Relaxed structures: Ca2Mg5As3N2

One point defect at a time was put into Ca2Mg5As3N2: Mg vacancy (site 2 of 2); Ca vacancy; C interstitial. The perfect cell has 24 atoms. Its lattice was held, and the atoms relaxed.

A neutral Mg vacancy (site 2 of 2) in Ca2Mg5As3N2 (I4/mmm), 24-atom cell, relaxed in r2SCAN:
23
Lattice="4.2222 4.2222 0 -4.2222 4.2222 0 2.1111 -2.1111 11.781" pbc="T T T"
Mg 0.001 0.282 0.065
Mg -0.001 3.941 0.065
N 4.223 4.137 2.075
Mg -2.111 4.222 2.125
Mg 2.111 4.222 2.127
N -0.001 4.307 2.075
Mg 0 6.333 2.074
As 2.205 2.114 4.185
As 2.018 6.331 4.185
Ca 0.004 0.1 4.466
Ca -0.004 4.122 4.466
Ca 2.129 2.144 7.215
Ca 2.093 6.3 7.215
As 0.008 0.008 7.647
As -0.008 4.214 7.647
Mg 2.111 0 9.528
N -2.114 2.13 9.731
Mg 0 2.111 9.66
N 2.114 2.092 9.731
Mg 4.222 2.111 9.671
Mg 2.111 4.222 9.794
As 0.025 4.222 11.735
As 4.197 4.222 11.735

A neutral Mg vacancy (site 2 of 2) in Ca2Mg5As3N2 (I4/mmm), 24-atom cell, relaxed in PBEsol:
23
Lattice="4.2124 4.2124 0 -4.2124 4.2124 0 2.1062 -2.1062 11.7151" pbc="T T T"
Mg 0.001 0.258 0.064
Mg -0.001 3.954 0.064
N 4.213 4.139 2.089
Mg -2.106 4.212 2.125
Mg 2.106 4.212 2.127
N -0.001 4.286 2.089
Mg 0 6.319 2.067
As 2.206 2.108 4.172
As 2.007 6.317 4.172
Ca 0.003 0.104 4.447
Ca -0.003 4.109 4.447
Ca 2.124 2.135 7.174
Ca 2.089 6.29 7.174
As 0.005 0.007 7.584
As -0.005 4.205 7.584
Mg 2.106 0 9.477
Mg 0 2.106 9.597
Mg 4.212 2.106 9.607
N -2.109 2.123 9.657
N 2.109 2.089 9.657
Mg 2.106 4.212 9.715
As 0.033 4.212 11.675
As 4.18 4.212 11.675

A neutral Ca vacancy in Ca2Mg5As3N2 (I4/mmm), 24-atom cell, relaxed in r2SCAN:
23
Lattice="4.2222 4.2222 0 -4.2222 4.2222 0 2.1111 -2.1111 11.781" pbc="T T T"
Mg 0 0 0.017
N 0 4.222 1.981
N 0 0 2.1
Mg -0.012 2.136 2.217
Mg -2.086 4.21 2.217
Mg 2.086 4.235 2.217
Mg 0.012 6.309 2.217
As 2.111 2.111 4.124
As -2.111 2.111 4.154
Ca 0 0 4.611
Ca -2.111 2.111 7.165
Ca 2.111 2.111 7.156
As 0 0 7.627
As 0 4.222 7.722
Mg 2.102 -0.005 9.612
Mg -0.005 2.102 9.612
Mg 4.227 2.12 9.612
Mg 2.12 4.227 9.612
N -2.111 2.111 9.702
N 2.111 2.111 9.672
Mg 2.111 2.111 11.734
As 0 4.222 11.729
As 0 0 11.763

A neutral Ca vacancy in Ca2Mg5As3N2 (I4/mmm), 24-atom cell, relaxed in PBEsol:
23
Lattice="4.2124 4.2124 0 -4.2124 4.2124 0 2.1062 -2.1062 11.7151" pbc="T T T"
Mg 0 0 0.017
N 0 4.212 1.982
N 0 0 2.106
Mg -0.011 2.132 2.212
Mg -2.081 4.202 2.212
Mg 2.081 4.223 2.212
Mg 0.011 6.293 2.212
As 2.106 2.106 4.123
As -2.106 2.106 4.15
Ca 0 0 4.586
Ca -2.106 2.106 7.129
Ca 2.106 2.106 7.12
As 0 0 7.573
As 0 4.212 7.644
Mg 2.098 -0.004 9.55
Mg -0.004 2.098 9.55
Mg 4.217 2.115 9.55
Mg 2.115 4.217 9.55
N -2.106 2.106 9.632
N 2.106 2.106 9.599
As 0 0 11.699
Mg 2.106 2.106 11.666
As 0 4.212 11.668

A neutral C interstitial in Ca2Mg5As3N2 (I4/mmm), 24-atom cell, relaxed in r2SCAN:
25
Lattice="4.2222 4.2222 0 -4.2222 4.2222 0 2.1111 -2.1111 11.781" pbc="T T T"
As -2.123 6.303 0.017
N -0.016 4.133 1.633
Mg -0.461 1.929 2.033
N 4.216 4.198 2.049
Mg 2.256 3.744 2.107
Mg -2.267 4.641 2.14
Mg 0.424 6.458 2.203
C 0.004 4.152 2.837
As -2.069 2.141 4.176
As 2.165 2.097 4.181
Ca 0.005 0.028 4.637
Ca 0.078 4.241 5.075
Ca 2.117 2.085 7.205
Ca -2.117 2.173 7.223
As -0.014 0.016 7.598
As -0.014 4.237 7.785
Mg 2.119 4.259 9.425
Mg -0.019 2.103 9.519
Mg 2.114 0.003 9.634
N 2.103 2.124 9.575
Mg 4.233 2.14 9.552
N -2.116 2.117 9.668
Mg 2.073 2.372 11.5
Mg 2.132 6.224 11.712
As 4.178 4.193 11.769

A neutral C interstitial in Ca2Mg5As3N2 (I4/mmm), 24-atom cell, relaxed in PBEsol:
25
Lattice="4.2124 4.2124 0 -4.2124 4.2124 0 2.1062 -2.1062 11.7151" pbc="T T T"
As 2.088 2.088 0.022
N -0.015 4.145 1.634
Mg -0.373 1.947 2.032
N 4.208 4.188 2.05
Mg 2.231 3.818 2.111
Mg -2.241 4.555 2.127
Mg 0.349 6.422 2.192
C -0.003 4.148 2.856
As -2.064 2.134 4.139
As 2.151 2.092 4.146
Ca 0.007 0.024 4.601
Ca 0.081 4.235 5.062
Ca 2.109 2.082 7.153
Ca -2.109 2.162 7.175
As -0.012 0.012 7.539
As -0.018 4.224 7.745
Mg 2.115 4.246 9.383
Mg -0.02 2.095 9.468
N 2.099 2.119 9.501
Mg 4.223 2.135 9.488
Mg 2.103 0 9.565
N 2.1 6.323 9.6
Mg 2.077 2.322 11.436
As 4.182 4.195 11.707
Mg 2.115 6.22 11.65
